Relaxed structures from a DFT study of Sn on Al's site in AlSb (F-43m)

They can include metastable forms, forms that only their symmetry keeps from distorting, and reference structures, such as a clean host or a free molecule. Many lattices were held, and may come from another functional.

A supercell with the defect (31 Al, 32 Sb and 1 Sn atoms, charge +1), relaxed in r2SCAN:
64
Lattice="0 12.3673 0 -12.3673 0 0 0 0 12.3673" pbc="T T T"
Al -3.121 3.121 0.028
Al -6.183 6.19 0.008
Al -9.242 9.239 0.021
Sb -4.649 1.536 1.537
Sb -10.819 7.71 1.539
Sb -7.718 10.818 1.542
Sb -10.743 1.63 1.624
Sb -7.72 4.645 1.555
Sb -1.549 4.65 1.55
Sb -4.644 7.729 1.561
Sb -1.626 10.738 1.625
Al -3.123 0.026 3.122
Al -6.178 3.091 3.09
Al -0.028 3.124 3.126
Al -9.272 6.182 3.096
Al -3.096 6.186 3.1
Al -12.338 9.237 3.116
Al -6.185 9.277 3.101
Al -9.241 12.343 3.117
Sb -7.722 1.557 4.644
Sb -10.816 4.648 4.648
Sb -4.638 4.633 4.635
Sb -7.728 7.726 4.636
Sb -1.553 7.725 4.648
Sb -10.819 10.818 4.637
Sb -1.551 1.549 4.651
Sb -4.649 10.823 4.651
Al -6.183 0.011 6.189
Al -9.274 3.095 6.183
Al -3.095 3.101 6.188
Al -6.189 6.173 6.175
Al -0.001 6.186 6.184
Al -9.27 9.272 6.175
Al -3.104 9.268 6.181
Al -0.003 12.36 6.175
Sb -10.822 1.537 7.711
Sb -4.644 1.561 7.731
Sb -7.729 4.633 7.728
Sb -1.55 4.649 7.726
Sb -10.809 7.722 7.716
Sb -4.642 7.713 7.718
Sb -7.718 10.81 7.715
Sb -1.549 10.813 7.713
Al -9.243 0.021 9.237
Al -12.336 3.119 9.24
Al -0.027 9.238 9.239
Al -3.121 12.336 9.239
Al -6.185 3.1 9.28
Al -9.269 6.182 9.266
Al -3.101 6.18 9.271
Al -6.182 9.26 9.259
Sb -1.626 1.625 10.737
Sb -10.741 10.735 10.735
Sb -7.726 1.543 10.819
Sb -10.818 4.648 10.816
Sb -4.647 4.649 10.826
Sb -7.719 7.716 10.81
Sb -1.549 7.713 10.816
Sb -4.648 10.809 10.808
Al -9.243 3.125 12.34
Al -3.122 9.241 12.337
Al -0.002 6.178 12.363
Sn -12.366 12.365 12.364
Al -6.184 12.358 12.355

A supercell with the defect (107 Al, 108 Sb and 1 Sn atoms, charge +1), relaxed in r2SCAN:
216
Lattice="0 18.5509 0 -18.5509 0 0 0 0 18.5509" pbc="T T T"
Al -12.354 0 0
Al -6.196 0 0
Sn 0 0 0
Al -9.275 3.095 0
Al -3.129 3.129 0.028
Al -6.192 6.192 0.004
Al 0 6.197 0
Al -15.456 9.276 0
Al -9.275 9.276 0
Al -3.094 9.276 0
Al -12.359 12.359 0.004
Al 0 12.355 0
Al -15.422 15.422 0.028
Al -9.275 15.457 0
Sb -10.818 1.547 1.547
Sb -4.655 1.548 1.549
Sb -7.732 4.64 1.546
Sb -1.549 4.655 1.549
Sb -17.004 7.733 1.547
Sb -10.819 7.732 1.547
Sb -4.64 7.732 1.546
Sb -13.911 10.819 1.546
Sb -7.732 10.819 1.547
Sb -1.547 10.818 1.547
Sb -17.003 13.896 1.549
Sb -10.819 13.911 1.546
Sb -13.896 17.002 1.549
Sb -7.733 17.004 1.547
Sb -16.921 1.63 1.63
Sb -13.899 4.652 1.554
Sb -4.652 13.899 1.554
Sb -1.63 16.921 1.63
Al -9.275 0 3.094
Al -3.129 0.029 3.129
Al -12.358 3.094 3.093
Al -6.194 3.101 3.1
Al -0.028 3.129 3.129
Al -15.457 6.192 3.093
Al -9.276 6.186 3.093
Al -3.1 6.194 3.1
Al -12.365 9.275 3.093
Al -6.186 9.276 3.093
Al 0 9.276 3.094
Al -15.45 12.357 3.1
Al -9.275 12.365 3.093
Al -3.093 12.359 3.093
Al -18.522 15.422 3.129
Al -12.357 15.451 3.1
Al -6.192 15.458 3.093
Al -15.422 18.523 3.129
Sb -7.732 1.546 4.64
Sb -10.82 4.639 4.64
Sb -4.64 4.64 4.64
Sb -13.912 7.731 4.64
Sb -7.73 7.73 4.639
Sb -1.546 7.732 4.64
Sb -17.005 10.819 4.64
Sb -10.821 10.821 4.639
Sb -4.64 10.82 4.64
Sb -13.911 13.911 4.64
Sb -7.731 13.911 4.64
Sb -10.819 17.005 4.64
Sb -1.549 1.548 4.655
Sb -13.899 1.554 4.652
Sb -16.997 4.652 4.652
Sb -1.554 13.899 4.652
Sb -17.003 17.002 4.655
Sb -4.652 16.997 4.652
Al -6.192 0.004 6.192
Al 0 0 6.196
Al -15.457 3.094 6.192
Al -9.276 3.094 6.186
Al -3.1 3.101 6.194
Al -12.366 6.185 6.185
Al -6.186 6.187 6.186
Al -0.004 6.192 6.192
Al -15.457 9.275 6.186
Al -9.275 9.276 6.185
Al -3.094 9.276 6.186
Al -18.547 12.359 6.192
Al -12.364 12.365 6.186
Al -6.185 12.366 6.185
Al -15.45 15.451 6.194
Al -9.275 15.457 6.186
Al -3.093 15.458 6.192
Al -12.359 18.547 6.192
Sb -17.004 1.547 7.733
Sb -10.819 1.547 7.732
Sb -4.64 1.546 7.732
Sb -13.912 4.639 7.731
Sb -7.73 4.638 7.73
Sb -1.546 4.64 7.732
Sb -17.004 7.732 7.732
Sb -10.821 7.73 7.73
Sb -4.639 7.73 7.73
Sb -13.912 10.821 7.73
Sb -7.73 10.821 7.73
Sb -1.547 10.819 7.732
Sb -17.005 13.911 7.732
Sb -10.821 13.912 7.73
Sb -4.64 13.911 7.731
Sb -13.911 17.005 7.732
Sb -7.732 17.004 7.732
Sb -1.547 17.004 7.733
Al -15.456 0 9.275
Al -9.275 0 9.275
Al -3.094 0 9.275
Al -12.365 3.094 9.275
Al -6.186 3.094 9.276
Al 0 3.095 9.275
Al -15.457 6.186 9.275
Al -9.275 6.185 9.275
Al -3.094 6.186 9.276
Al -12.366 9.276 9.275
Al -6.185 9.276 9.275
Al 0 9.276 9.275
Al -15.457 12.365 9.276
Al -9.275 12.366 9.275
Al -3.094 12.365 9.275
Al -12.365 15.457 9.276
Al -6.186 15.457 9.275
Al 0 15.457 9.275
Sb -13.911 1.546 10.819
Sb -7.732 1.547 10.819
Sb -1.547 1.547 10.818
Sb -17.005 4.64 10.819
Sb -10.821 4.638 10.821
Sb -4.64 4.639 10.82
Sb -13.912 7.73 10.821
Sb -7.73 7.73 10.821
Sb -1.547 7.732 10.819
Sb -17.004 10.819 10.819
Sb -10.821 10.821 10.821
Sb -4.639 10.821 10.821
Sb -13.912 13.911 10.82
Sb -7.73 13.912 10.821
Sb -1.546 13.911 10.819
Sb -17.004 17.004 10.818
Sb -10.819 17.004 10.819
Sb -4.64 17.005 10.819
Al -12.359 0.004 12.359
Al 0 0 12.354
Al -15.45 3.101 12.357
Al -9.275 3.094 12.365
Al -3.093 3.094 12.358
Al -18.547 6.192 12.359
Al -12.364 6.187 12.364
Al -6.185 6.185 12.366
Al -15.457 9.276 12.365
Al -9.275 9.276 12.366
Al -3.094 9.275 12.365
Al -12.366 12.366 12.366
Al -6.186 12.365 12.364
Al -0.004 12.359 12.359
Al -15.457 15.458 12.358
Al -9.276 15.457 12.365
Al -3.1 15.451 12.357
Al -6.192 18.547 12.359
Sb -17.003 1.548 13.896
Sb -10.819 1.546 13.911
Sb -4.652 1.554 13.899
Sb -13.911 4.64 13.911
Sb -7.731 4.639 13.912
Sb -1.554 4.652 13.899
Sb -17.005 7.732 13.911
Sb -10.821 7.73 13.913
Sb -4.64 7.731 13.912
Sb -13.912 10.82 13.912
Sb -7.73 10.821 13.913
Sb -1.546 10.819 13.911
Sb -16.997 13.899 13.899
Sb -10.82 13.911 13.912
Sb -4.64 13.911 13.911
Sb -13.899 16.997 13.899
Sb -7.732 17.005 13.911
Sb -1.549 17.002 13.896
Al -15.422 0.029 15.422
Al -18.522 3.129 15.422
Al -0.028 15.422 15.422
Al -3.129 18.523 15.422
Al -9.275 0 15.456
Al -12.357 3.101 15.45
Al -6.192 3.094 15.457
Al -15.45 6.194 15.45
Al -9.275 6.186 15.457
Al -3.093 6.192 15.457
Al -12.365 9.276 15.457
Al -6.186 9.275 15.457
Al 0 9.276 15.456
Al -15.457 12.359 15.457
Al -9.276 12.365 15.457
Al -3.1 12.357 15.45
Al -12.358 15.458 15.457
Al -6.194 15.451 15.45
Sb -1.63 1.63 16.921
Sb -16.921 16.921 16.921
Sb -13.896 1.548 17.003
Sb -7.733 1.547 17.004
Sb -10.819 4.64 17.005
Sb -17.003 4.655 17.003
Sb -4.652 4.652 16.997
Sb -13.911 7.732 17.005
Sb -7.732 7.732 17.004
Sb -1.547 7.733 17.004
Sb -17.004 10.818 17.004
Sb -10.819 10.819 17.004
Sb -4.64 10.819 17.005
Sb -13.899 13.899 16.997
Sb -7.732 13.911 17.005
Sb -1.549 13.896 17.003
Sb -10.818 17.004 17.004
Sb -4.655 17.002 17.003
Al -15.422 3.129 18.522
Al -12.359 6.192 18.547
Al -6.192 12.359 18.547
Al -3.129 15.422 18.522

A supercell with the defect (31 Al, 32 Sb and 1 Sn atoms, charge +1), relaxed in HSE06 with r2SCAN's correction to the forces for the k-mesh:
64
Lattice="0 12.3073 0 -12.3073 0 0 0 0 12.3073" pbc="T T T"
Al -3.109 3.107 0.026
Al -9.198 9.198 0.025
Sb -4.627 1.538 1.538
Sb -7.686 4.621 1.543
Sb -1.54 4.625 1.538
Sb -10.768 7.679 1.536
Sb -4.622 7.684 1.542
Sb -7.682 10.768 1.539
Sb -10.692 1.614 1.615
Sb -1.617 10.692 1.615
Al -3.108 0.028 3.107
Al -6.155 3.079 3.079
Al -0.027 3.108 3.106
Al -9.226 6.152 3.078
Al -3.081 6.153 3.08
Al -12.28 9.198 3.104
Al -6.154 9.224 3.079
Al -9.199 12.279 3.107
Sb -7.686 1.543 4.622
Sb -1.539 1.539 4.625
Sb -10.763 4.621 4.621
Sb -4.614 4.61 4.612
Sb -7.688 7.685 4.613
Sb -1.545 7.685 4.621
Sb -10.765 10.762 4.624
Sb -4.623 10.761 4.62
Al -6.152 6.146 6.147
Al -9.221 9.221 6.15
Al -12.306 12.304 6.15
Al -9.228 3.079 6.151
Al -3.08 3.08 6.154
Al 0 6.154 6.152
Al -3.083 9.224 6.152
Al -6.153 12.305 6.152
Sb -10.769 1.536 7.68
Sb -4.623 1.543 7.684
Sb -7.691 4.611 7.686
Sb -1.544 4.622 7.685
Sb -10.761 7.684 7.683
Sb -4.618 7.684 7.685
Sb -7.684 10.759 7.683
Sb -1.54 10.766 7.679
Al -9.199 0.023 9.196
Al -12.28 3.106 9.198
Al -6.154 3.079 9.224
Al -9.224 6.151 9.221
Al -3.083 6.153 9.223
Al -6.152 9.221 9.221
Al -0.028 9.198 9.196
Al -3.107 12.279 9.197
Sb -1.617 1.616 10.692
Sb -10.692 10.688 10.689
Sb -7.684 1.537 10.766
Sb -10.768 4.625 10.765
Sb -4.623 4.621 10.761
Sb -7.684 7.682 10.76
Sb -1.542 7.68 10.765
Sb -4.626 10.764 10.763
Sn 0.001 -0.001 12.305
Al -9.2 3.107 12.278
Al -6.153 6.152 12.306
Al -0.001 6.153 12.304
Al -3.108 9.2 12.278
Al -6.153 12.305 12.303

A supercell with the defect (31 Al, 32 Sb and 1 Sn atoms, charge +1), relaxed in PBEsol with r2SCAN's correction to the forces for the k-mesh:
64
Lattice="0 12.3379 0 -12.3379 0 0 0 0 12.3379" pbc="T T T"
Al -6.169 0 0
Sn 0 0 0
Al -3.116 3.116 0.029
Al -6.169 6.169 0
Al 0 6.169 0
Al -9.221 9.222 0.029
Sb -4.641 1.545 1.545
Sb -1.545 4.641 1.545
Sb -10.793 7.697 1.545
Sb -7.697 10.793 1.545
Sb -10.714 1.624 1.625
Sb -7.703 4.635 1.551
Sb -4.635 7.703 1.551
Sb -1.625 10.713 1.625
Al -3.116 0.029 3.116
Al -6.169 3.091 3.091
Al -0.029 3.116 3.116
Al -9.247 6.169 3.091
Al -3.091 6.169 3.091
Al -12.309 9.222 3.116
Al -6.169 9.247 3.091
Al -9.221 12.309 3.116
Sb -1.545 1.545 4.641
Sb -7.703 1.55 4.635
Sb -10.788 4.635 4.635
Sb -4.631 4.631 4.631
Sb -7.707 7.707 4.631
Sb -1.551 7.703 4.635
Sb -10.793 10.793 4.641
Sb -4.635 10.787 4.635
Al -6.169 0 6.169
Al 0 0 6.169
Al -9.247 3.091 6.169
Al -3.091 3.091 6.169
Al -6.169 6.169 6.169
Al 0 6.169 6.169
Al -9.247 9.247 6.169
Al -3.091 9.247 6.169
Sb -10.793 1.545 7.697
Sb -4.635 1.55 7.703
Sb -7.707 4.631 7.707
Sb -1.551 4.635 7.703
Sb -10.788 7.703 7.703
Sb -4.631 7.707 7.707
Sb -7.703 10.787 7.703
Sb -1.545 10.793 7.697
Al -9.221 0.029 9.221
Al -12.309 3.116 9.221
Al -6.169 3.091 9.247
Al -9.247 6.169 9.247
Al -3.091 6.169 9.247
Al -6.169 9.247 9.247
Al -0.029 9.222 9.221
Al -3.116 12.309 9.221
Sb -1.625 1.624 10.714
Sb -10.714 10.713 10.714
Sb -7.697 1.545 10.793
Sb -10.793 4.641 10.793
Sb -4.635 4.635 10.788
Sb -7.703 7.703 10.788
Sb -1.545 7.697 10.793
Sb -4.641 10.793 10.793
Al -9.221 3.116 12.309
Al -3.116 9.222 12.309
